PbZn3Hg2S5Se (Cm)

This crystal was derived from MgZn5S5Se (Cm; itself made from ZnS by substitution) by replacing 40% of the Zn by Hg in an ordered pattern, then replacing Mg by Pb.

How was it computed?
The geometry is from HSE06 (our DFT code, 420 eV cutoff) under symmetry constraints. Values from r2SCAN (our DFT code) and the machine-learned potential PET-MAD-S 1.6 follow a separate relaxation.

Computing times, on virtual CPUs of a shared Intel Xeon server
Method | k-points | One run
HSE06 (our DFT code) | 4×2×4 | 3 min on 2 CPUs
r2SCAN (our DFT code) | 6×3×6 | 3.3 min on 1 CPU
r2SCAN-L (VASP) | 6×3×6 | not given
r2SCAN+rVV10 (our DFT code) | 6×3×6 | 2.3 min on 1 CPU
B1WC (VASP) | 4×2×4 | not given
PET-MAD-S 1.6 | n/a | under 1 s on 1 CPU
One run is the wall time to compute the 12-atom cell from scratch, at fixed geometry with those k-points, plus any analysis of its bands, orbitals and charges, which differs between methods. Semilocal runs correct the energies, forces and stresses of HSE06 (our DFT code) for a coarse k-mesh, and a single run's time leaves them out.

Spin-orbit coupling is left out of the properties listed below, though the crystal holds Hg and Pb. The formation energy's elemental references include the S8 molecule. The HSE06 k-mesh is coarse, which can put its gap about 0.05 eV off.

What does the calculation predict?
Band gap (eV): HSE06 gives 1.54, r2SCAN gives 1.03
Formation energy (eV/atom): HSE06 gives −0.597, r2SCAN gives −0.615, PET-MAD-S 1.6 gives −0.634
Volume per atom (Å³): HSE06 gives 24.03, r2SCAN gives 23.73, PET-MAD-S 1.6 gives 23.73
Bulk modulus (GPa): PET-MAD-S 1.6 gives 51

In HSE06 the gap is indirect. WC in the program Quantum ESPRESSO disagrees on the band gap, giving 0.59 eV.

What is known of its stability?
At 0 K, HSE06 finds no imaginary vibration at the zone centre.

Where are the atoms?
data_PbZn3Hg2S5Se
_symmetry_space_group_name_H-M 'Cm'
_symmetry_Int_Tables_number 8
_cell_length_a 18.059
_cell_length_b 4.02
_cell_length_c 8.017
_cell_angle_alpha 90
_cell_angle_beta 97.64
_cell_angle_gamma 90
loop_
_atom_site_label
_atom_site_fract_x
_atom_site_fract_y
_atom_site_fract_z
Pb1 0.6844 0 0.7859
S1 0.2759 0 0.9206
S2 0.2572 0 0.413
S3 0.9074 0 0.2182
S4 0.9105 0 0.6934
S5 0.5544 0 0.5073
Hg1 0.9903 0 0.982
Zn1 0.9878 0 0.4733
Hg2 0.6654 0 0.3422
Zn2 0.3404 0 0.68
Zn3 0.3373 0 0.201
Se1 0.589 0 0.0332